Relaxed structures: AgCuAs2S2

In AgCuAs2S2, every S atom was replaced by Se or Te. Each began in the structure of AgCuAs2S2, and the atoms and the lattice relaxed within its symmetry.

AgCuAs2Se2 (Pmn21), held on the lattice of AgCuAs2S2, relaxed in PBE:
{"group": "Pmn2_1", "cell": {"a": 3.886, "b": 11.878, "c": 5.692}, "sites": [["Ag", "2a", 0, 0.4058, 0.4118], ["As", "2a", 0, 0.25, 0.1228], ["As", "2a", 0, 0.7821, 0.355], ["Cu", "2a", 0, 0.9226, 0.0694], ["Se", "2a", 0, 0.0754, 0.3375], ["Se", "2a", 0, 0.5964, 0.2036]]}
